Relaxed structures: InAlSb2

Films of InAlSb2 with (11-20) faces were cut to different thicknesses. Each has the bulk's composition, and bare surfaces. Indices refer to the conventional cell of the ordered crystal (R3m). On the cubic axes of the simpler crystal in which Al and In aren't told apart, (11-20) is of the type {110}. The in-plane lattice was held at the bulk's, and all atoms relaxed.

The (11-20) surface of InAlSb2 (R3m), 4.5 Å film, relaxed in PBE (VASP):
8
Lattice="7.8764 -0.0007 0 -2.622 7.4227 0 0 0 15.2725" pbc="T T F"
Sb 1.023 4.72 6.097
Sb 6.446 1.134 6.297
Al -1.086 3.602 7.323
In 1.501 7.244 7.345
In 2.812 3.532 7.927
Al -2.397 7.313 7.95
Sb 5.135 4.845 8.976
Sb 2.334 1.009 9.175

The (11-20) surface of InAlSb2 (R3m), 6.8 Å film, relaxed in PBE (VASP):
12
Lattice="7.8764 -0.0007 0 -2.622 7.4227 0 0 0 17.5449" pbc="T T F"
Sb 1.244 4.533 6.146
Sb 6.698 0.986 6.322
In 1.515 7.269 6.884
Al -1.087 3.575 7.056
Al 7.617 0.207 8.772
Sb 2.338 1.01 8.772
In 2.34 3.886 8.772
Sb 5.117 4.849 8.772
Al -1.087 3.575 10.489
In 1.515 7.269 10.661
Sb 6.698 0.986 11.223
Sb 1.244 4.533 11.398

The (11-20) surface of InAlSb2 (R3m), 9.1 Å film, relaxed in PBE (VASP):
16
Lattice="7.8764 -0.0007 0 -2.622 7.4227 0 0 0 19.8174" pbc="T T F"
Sb 1.225 4.554 6.04
Sb 6.696 0.976 6.352
In 1.557 7.208 7.028
Al -1.008 3.55 7.136
In 2.481 3.806 8.525
Al 7.718 0.119 8.708
Sb 5.192 4.79 8.832
Sb 2.407 0.972 8.895
Sb 1.096 4.684 10.922
Sb 6.503 1.078 10.986
Al 6.407 3.831 11.109
In 3.792 0.095 11.293
Al -2.319 7.261 12.682
In 2.868 3.496 12.789
Sb 5.385 4.688 13.465
Sb 2.536 0.843 13.777
